Relaxed structures: Ta2NbWC4

Films of Ta2NbWC4 with (11-20) faces were cut to different thicknesses. Each has the bulk's composition, and bare surfaces. The in-plane lattice was held at the bulk's, and all atoms relaxed.

Ta2NbWC4 (R3m), relaxed in r2SCAN:
{"group": "R3m", "cell": {"a": 3.142, "c": 30.741}, "sites": [["C", "3a", 0, 0, 0.1258], ["C", "3a", 0, 0, 0.3751], ["C", "3a", 0, 0, 0.6229], ["C", "3a", 0, 0, 0.8761], ["Nb", "3a", 0, 0, 0.9999], ["Ta", "3a", 0, 0, 0.5012], ["Ta", "3a", 0, 0, 0.7496], ["W", "3a", 0, 0, 0.2494]]}

The (11-20) surface of Ta2NbWC4 (R3m), 4.7 Å film, relaxed in r2SCAN:
24
Lattice="10.4059 -0.0002 0 -0.9485 5.3583 0 0 0 16.1246" pbc="T T F"
C 8.983 0.667 6.489
C 6.128 1.989 6.479
C 3.261 3.281 6.47
C 0.559 4.774 6.484
Nb -0.465 2.718 6.642
Ta 7.066 4.021 6.635
Ta 4.249 5.321 6.625
W 2.385 1.34 6.764
Nb 10.381 0.035 8.062
C 3.832 0.615 8.062
Ta 7.568 1.34 8.062
C 0.941 2.053 8.062
Ta 4.743 2.644 8.062
C 8.475 3.372 8.062
W 1.882 4.023 8.062
C 5.661 4.674 8.062
W 2.385 1.34 9.361
Nb -0.465 2.718 9.483
Ta 7.066 4.021 9.489
Ta 4.249 5.321 9.499
C 8.983 0.667 9.636
C 6.128 1.989 9.646
C 0.559 4.774 9.64
C 3.261 3.281 9.654

The (11-20) surface of Ta2NbWC4 (R3m), 4.7 Å film, relaxed in PBEsol:
24
Lattice="10.3503 0.0001 0 -0.9433 5.329 0 0 0 16.1246" pbc="T T F"
C 8.938 0.664 6.491
C 6.096 1.982 6.479
C 3.241 3.27 6.473
C 0.549 4.74 6.486
Nb -0.459 2.699 6.644
Ta 7.038 3.996 6.642
Ta 4.219 5.297 6.633
W 2.367 1.334 6.758
Nb 10.332 0.032 8.062
C 3.797 0.619 8.062
Ta 7.529 1.331 8.062
C 0.935 2.038 8.062
Ta 4.717 2.634 8.062
C 8.446 3.349 8.062
W 1.872 3.999 8.062
C 5.632 4.65 8.062
W 2.367 1.334 9.367
Nb -0.459 2.699 9.48
Ta 7.038 3.996 9.483
Ta 4.219 5.297 9.492
C 8.938 0.664 9.634
C 6.096 1.982 9.645
C 0.549 4.74 9.639
C 3.241 3.27 9.652

The (11-20) surface of Ta2NbWC4 (R3m), 6.2 Å film, relaxed in r2SCAN:
32
Lattice="10.4059 -0.0002 0 -0.9485 5.3583 0 0 0 17.6868" pbc="T T F"
C 0.522 4.777 6.405
C 8.957 0.591 6.489
C 6.126 1.976 6.495
C 3.278 3.32 6.473
Nb -0.395 2.808 6.637
Ta 7.095 4.028 6.65
Ta 4.213 5.33 6.662
W 2.357 1.29 6.806
W 1.888 4.004 7.848
Ta 7.586 1.342 7.944
Nb 10.396 0.029 7.966
C 0.974 2.052 8.049
Ta 4.719 2.659 7.957
C 8.499 3.365 8.016
C 5.666 4.672 8.023
C 3.778 0.624 8.08
C 3.303 3.303 9.607
C 0.5 4.731 9.638
C 8.973 0.686 9.671
C 6.141 1.993 9.664
Nb 9.922 2.708 9.721
Ta 7.111 4.021 9.743
Ta 4.245 5.338 9.73
W 2.362 1.324 9.839
W 1.883 3.969 10.88
Ta 7.569 1.348 11.037
Ta 4.687 2.651 11.025
Nb 0.08 0.128 11.05
C 3.753 0.64 11.214
C 8.483 3.27 11.198
C 5.652 4.656 11.192
C 0.996 2.098 11.282

The (11-20) surface of Ta2NbWC4 (R3m), 6.2 Å film, relaxed in PBEsol:
32
Lattice="10.3503 0.0001 0 -0.9433 5.329 0 0 0 17.6868" pbc="T T F"
C 0.523 4.746 6.448
C 8.927 0.631 6.49
C 6.099 1.977 6.491
C 3.256 3.282 6.466
Nb -0.418 2.728 6.658
Ta 7.054 4.005 6.654
Ta 4.19 5.299 6.669
W 2.357 1.316 6.814
W 1.873 3.987 7.885
Nb 10.343 0.02 7.979
Ta 7.534 1.334 7.968
Ta 4.703 2.65 7.974
C 8.46 3.345 8.025
C 5.636 4.651 8.035
C 3.755 0.626 8.088
C 0.963 2.035 8.071
C 3.284 3.29 9.599
C 0.492 4.7 9.616
C 8.931 0.681 9.662
C 6.108 1.986 9.652
Nb 9.871 2.685 9.708
Ta 7.063 3.998 9.719
Ta 4.232 5.314 9.713
W 2.345 1.323 9.802
W 1.885 3.981 10.873
Nb 0.054 0.064 11.028
Ta 7.525 1.34 11.033
Ta 4.661 2.634 11.018
C 3.728 0.618 11.22
C 0.995 2.081 11.239
C 8.455 3.296 11.197
C 5.627 4.642 11.196

The (11-20) surface of Ta2NbWC4 (R3m), 7.8 Å film, relaxed in r2SCAN:
40
Lattice="10.4059 -0.0002 0 -0.9485 5.3583 0 0 0 19.2491" pbc="T T F"
C 0.514 4.8 6.367
C 8.955 0.63 6.488
C 6.139 2.015 6.469
C 3.257 3.304 6.45
Nb -0.428 2.816 6.619
Ta 7.041 4.01 6.637
Ta 4.202 5.299 6.647
W 2.362 1.343 6.775
W 1.811 4.081 7.834
Nb 10.347 0.049 7.905
Ta 7.561 1.363 7.929
C 0.995 2.054 8.047
Ta 4.69 2.636 7.966
C 8.502 3.365 8.002
C 5.665 4.662 8.044
C 3.804 0.613 8.053
C 9.008 0.68 9.625
W 2.525 1.167 9.625
C 6.165 1.969 9.625
Nb -0.363 2.702 9.625
C 3.3 3.287 9.625
Ta 7.125 4.011 9.625
C 0.586 4.678 9.625
Ta 4.29 5.27 9.625
C 3.804 0.613 11.197
C 0.995 2.054 11.202
C 8.502 3.365 11.247
C 5.665 4.662 11.205
Nb 10.347 0.049 11.344
Ta 7.561 1.363 11.32
Ta 4.69 2.636 11.283
W 1.811 4.081 11.415
W 2.362 1.343 12.474
Nb -0.428 2.816 12.63
Ta 7.041 4.01 12.613
Ta 4.202 5.299 12.602
C 8.955 0.63 12.761
C 6.139 2.015 12.78
C 3.257 3.304 12.799
C 0.514 4.8 12.882

The (11-20) surface of Ta2NbWC4 (R3m), 7.8 Å film, relaxed in PBEsol:
40
Lattice="10.3503 0.0001 0 -0.9433 5.329 0 0 0 19.2491" pbc="T T F"
C 3.244 3.279 6.45
C 0.508 4.759 6.399
C 8.919 0.643 6.488
C 6.103 2.001 6.472
Nb -0.436 2.746 6.645
Ta 7.026 3.994 6.658
Ta 4.189 5.289 6.66
W 2.356 1.34 6.778
Nb 10.318 0.028 7.942
W 1.825 4.05 7.853
Ta 7.528 1.35 7.957
Ta 4.675 2.628 7.98
C 8.466 3.341 8.028
C 3.771 0.621 8.065
C 0.989 2.038 8.067
C 5.632 4.644 8.056
C 8.954 0.678 9.625
W 2.463 1.212 9.625
C 6.121 1.967 9.625
Nb -0.406 2.693 9.625
C 3.245 3.292 9.625
Ta 7.075 3.991 9.625
C 0.571 4.653 9.625
Ta 4.248 5.259 9.625
C 3.771 0.621 11.184
C 0.989 2.038 11.182
C 8.466 3.341 11.221
C 5.632 4.644 11.193
Nb 10.318 0.028 11.307
Ta 7.528 1.35 11.293
Ta 4.675 2.628 11.269
W 1.825 4.05 11.396
W 2.356 1.34 12.471
Nb -0.436 2.746 12.604
Ta 7.026 3.994 12.591
Ta 4.189 5.289 12.589
C 8.919 0.643 12.761
C 6.103 2.001 12.777
C 3.244 3.279 12.799
C 0.508 4.759 12.85
